IrPt2Al3 (Cmmm)

IrPt2Al3 was derived from IrCu2Al3 (Cmmm; itself made from AlCu by substitution) by replacing Cu by Pt.

The geometry is from r2SCAN (500 eV cutoff) under symmetry constraints. Values from the hybrid HSE06 follow a separate relaxation.

Computing times, on virtual CPUs of a shared AMD EPYC server
Method | k-points | One run
r2SCAN | 10×10×13 | 85 s on 1 CPU
r2SCAN+rVV10 | 10×10×13 | 58 s on 1 CPU
HSE06 | 8×8×11 | 59 s on 6 CPUs
One run is the wall time to compute the 6-atom cell from scratch, at fixed geometry with those k-points, plus any analysis of its bands, orbitals and charges, which differs between methods.

A machine-learned potential finds that this structure, once disturbed, distorts and gains at least 16 meV per atom. The plasma energy is the unscreened one, from the bands' slopes on the Fermi surface, which was sampled on a fine grid of its own, and not on the k-mesh. It is not the plasmon's energy, which is shifted by transitions between bands. Among metals that have been measured, Drude fits to optical data mostly come within 10% of such values for simple and noble metals. They are up to about 40% lower for transition metals and their compounds, and lower still for strongly correlated ones. The mean over directions is a root mean square. Spin-orbit coupling can matter with Ir and Pt: in tests on metals with 5d elements, it lowered the plasma energy by 5% typically and 17% at most. The product ρλ of resistivity and mean free path follows from the Fermi surface alone, which was sampled on a fine grid of its own, and not on the k-mesh. It assumes one mean free path λ for all electrons, and gives neither ρ nor λ by itself. The smaller it is, the less resistivity a thin film's or wire's surfaces add. As a guide to real films it is rough: among metals that have been measured, fits to resistivity against thickness match it for some, and are larger for most, at times tenfold. The mean over directions is a harmonic one. Spin-orbit coupling can matter with Ir and Pt: in tests on W and Pt, it raised ρλ by 10 to 25%. HSE06 tends to make a metal's bands too wide and its moments too large, so a GGA is often nearer to measurement.

The crystal is orthorhombic (Cmmm). Its primitive cell in JSON:
{"lattice_angstrom": [[2.1984, -6.6204, 0.0], [2.1984, 6.6204, 0.0], [0.0, 0.0, 2.9097]], "species": ["Al", "Al", "Al", "Pt", "Pt", "Ir"], "fractional": [[0.336, 0.664, 0.0], [0.664, 0.336, 0.0], [0.0, 0.0, 0.0], [0.1651, 0.8349, 0.5], [0.8349, 0.1651, 0.5], [0.5, 0.5, 0.5]]}

Method | Formation energy (eV/atom) | Volume per atom (Å³) | Drude plasma energy (mean over directions), in eV | Resistivity times mean free path, ρλ (mean over directions), in 10⁻¹⁶ Ω m²
r2SCAN | −0.974 | 14.12 | 6.52 | 10.4
HSE06 | −1.081 | 14.06 | n/a | n/a

It has no band gap in r2SCAN. It has none in HSE06 either.

At 0 K, PBEsol in a DFT program finds it unstable, with imaginary vibration at the zone centre (down to 40i cm⁻¹).